Relaxed structures: La2BiO2

In La2BiO2, one Bi atom in 5 was replaced by Sb or Pb. All runs used one cell of 25 atoms, in which the atoms and the lattice relaxed.

Sb substituting for Bi in La2BiO2 (I4/mmm), 1 in 5, relaxed in r2SCAN (VASP):
{"group": "I4/m", "cell": {"a": 9.098, "c": 14.175}, "sites": [["Bi", "8h", 0.0953, 0.2996, 0.5], ["La", "4e", 0, 0, 0.3353], ["La", "16i", 0.0993, 0.2992, 0.1641], ["O", "4d", 0, 0.5, 0.25], ["O", "16i", 0.1003, 0.7999, 0.25], ["Sb", "2a", 0, 0, 0]]}

Sb substituting for Bi in La2BiO2 (I4/mmm), 1 in 5, relaxed in PBEsol (VASP):
{"group": "I4/m", "cell": {"a": 8.999, "c": 13.998}, "sites": [["Bi", "8h", 0.0965, 0.2993, 0.5], ["La", "4e", 0, 0, 0.3362], ["La", "16i", 0.0994, 0.2992, 0.1634], ["O", "4d", 0, 0.5, 0.25], ["O", "16i", 0.1003, 0.7999, 0.2501], ["Sb", "2a", 0, 0, 0]]}

Pb substituting for Bi in La2BiO2 (I4/mmm), 1 in 5, relaxed in r2SCAN (VASP):
{"group": "I4/m", "cell": {"a": 9.088, "c": 14.369}, "sites": [["Bi", "8h", 0.1131, 0.3102, 0.5], ["La", "4e", 0, 0, 0.3377], ["La", "16i", 0.099, 0.2987, 0.1661], ["O", "4d", 0, 0.5, 0.25], ["O", "16i", 0.0998, 0.8006, 0.2528], ["Pb", "2a", 0, 0, 0]]}

Pb substituting for Bi in La2BiO2 (I4/mmm), 1 in 5, relaxed in PBEsol (VASP):
{"group": "I4/m", "cell": {"a": 8.992, "c": 14.193}, "sites": [["Bi", "8h", 0.1091, 0.3098, 0.5], ["La", "4e", 0, 0, 0.3381], ["La", "16i", 0.0991, 0.2988, 0.1653], ["O", "4d", 0, 0.5, 0.25], ["O", "16i", 0.0999, 0.8005, 0.2525], ["Pb", "2a", 0, 0, 0]]}
